Computed properties of ZrSn3C4 (P-43m)

This crystal was built from SiC (F-43m) by replacing Si by Sn, then replacing Sn by Zr, then replacing 75% of the Zr by Sn in an ordered pattern.

How was it computed?
We optimised the atoms and lattice with plane-wave PBEsol in Quantum ESPRESSO, keeping the symmetry. We then ran the hybrid HSE06 (our DFT code) on the result. For comparison we relaxed it with the machine-learned potential PET-OMAD-S.

The HSE06 k-mesh misses a band edge, which was reached by a step of 0.25 eV along the PBEsol bands. The formation energy's elemental references include diamond-cubic C.

What does the calculation predict?
Property | Method and value
Band gap (eV) | PBEsol gives 1.67, HSE06 gives 2.69
Formation energy (eV/atom) | PBEsol gives 0.583, PET-OMAD-S gives 0.582
Volume per atom (Å³) | PBEsol gives 16.05, PET-OMAD-S gives 16.13
Mean static permittivity | PBEsol gives 16.1
Bulk modulus (GPa) | PBEsol gives 137, PET-OMAD-S gives 131
Harmonic-mean electron mass (m_e) | PBEsol gives 0.394

In PBEsol the gap is indirect; the conduction edge is mainly Zr d and Sn s.

What is known of its stability?
At 0 K, PBEsol finds no imaginary vibration at the zone centre. In PBEsol it is unstable against its elements.

Where are the atoms?
The crystal is cubic (P-43m). Its primitive cell in extended XYZ format, in Å:
8
Lattice="0 -5.0444 0 -5.0444 0 0 0 0 -5.0444" pbc="T T T"
C -5.041 -5.041 -0.004
C -2.526 -5.041 -2.519
C -5.041 -2.526 -2.519
C -2.526 -2.526 -0.004
Sn -1.261 -1.261 -1.261
Sn -3.783 -1.261 -3.783
Sn -1.261 -3.783 -3.783
Zr -3.783 -3.783 -1.261

Zr has 4 C at 2.18 Å; Sn has 4 C at 2.19 Å.

Computing times, on virtual CPUs of a shared Intel Xeon (Granite Rapids) server
Method | k-points | One run
PBEsol (Quantum ESPRESSO) | 5×5×5 | 1.9 min on 1 CPU
GLLB-SC (GPAW) | 5×5×5 | not given
HSE06 (our DFT code) | 3×3×3 | not given
PET-OMAD-S | n/a | under 1 s on 1 CPU
One run is the wall time to compute the 8-atom cell from scratch, at fixed geometry with those k-points, plus any analysis of its bands, orbitals and charges, which differs between methods.